Rb2CrBr4 (I4/mmm)

This crystal was modelled from Rb2CrCl4 (I4/mmm) by replacing Cl by Br.

The geometry is from r2SCAN (our DFT code, 500 eV cutoff) under symmetry constraints. Values from PBEsol (our DFT code) and the machine-learned potential PET-OMat-S follow a separate relaxation.

Computing times, on virtual CPUs of a shared AMD EPYC server
Method | k-points | One run
r2SCAN (our DFT code) | 8×8×8 | 2.1 min on 1 CPU
PBEsol (our DFT code) | 8×8×8 | 74 s on 1 CPU
r2SCAN+rVV10 (our DFT code) | 8×8×8 | 75 s on 1 CPU
HISS (our DFT code) | 7×7×7 | 42 s on 16 CPUs
HSE06 (our DFT code) | 7×7×7 | 44 s on 16 CPUs
PET-OMat-S | n/a | under 1 s on 1 CPU
PBEsol+DMFT (w2dynamics) | 6×6×6 | not given
One run is the wall time to compute the 7-atom cell from scratch, at fixed geometry with those k-points, plus any analysis of its bands, orbitals and charges, which differs between methods. DMFT's k-points and times are for primitive cells, which can have fewer atoms, and one run covers its bands and all the iterations of its loop.

r2SCAN often misses the gap of magnetic compounds like this one. The formation energy's elemental references include the Br2 molecule. The density of states is a broadened average over interpolated bands, and can be 20% or more from the value at the Fermi level itself. Bulk Rb2CrBr4 was computed with parallel spins. At its relaxed geometry under PBEsol, the lower of two antiparallel starts ends within 15 meV per magnetic atom, so the true order is left open.

The crystal is tetragonal (I4/mmm). Its primitive cell in POSCAR format:
Rb2CrBr4
1.0
0 -5.3319 0
-5.3319 0 0
2.6659 -2.6659 -8.3599
Br Cr Rb
4 1 2
Direct
0.5 0 0
0 0.5 0
0.1554 0.8446 0.6893
0.8446 0.1554 0.3107
0 0 0
0.3613 0.6387 0.2775
0.6387 0.3613 0.7225

Property | r2SCAN | PBEsol | PET-OMat-S
Formation energy (eV/atom) | −1.701 | −1.398 | −1.424
Spin moment per atom (μB) | 0.57 | 0.57 | n/a
Volume per atom (Å³) | 33.95 | 32.44 | 35.02
Bulk modulus (GPa) | n/a | 20 | 16
Density of states at E_F (states/eV per atom) | 0.12 | 0.13 | n/a
Shear modulus (GPa) | n/a | 8 | 7

It has no band gap in r2SCAN, and the states at the Fermi level are mainly Cr d. OFR2 in the program VASP has no result, as it failed a test of convergence. Dynamical mean-field theory (PBEsol+DMFT in w2dynamics; U = 5.7 eV and J = 0.7 eV on Cr d; a static U of 3 eV on Br p) describes the paramagnet at 600 K. Such results depend on U and J, and some true Mott insulators stay metals. The paramagnet is a bad metal, in which d electrons of Cr scatter too strongly to form quasiparticles, so it has no mass enhancement. It has unscreened d moments of up to 4.0 μB.

At 0 K, r2SCAN finds no imaginary vibration at the zone centre, though PET-OMat-S finds it unstable, with imaginary vibration in a supercell of 28 atoms (down to 61i cm⁻¹).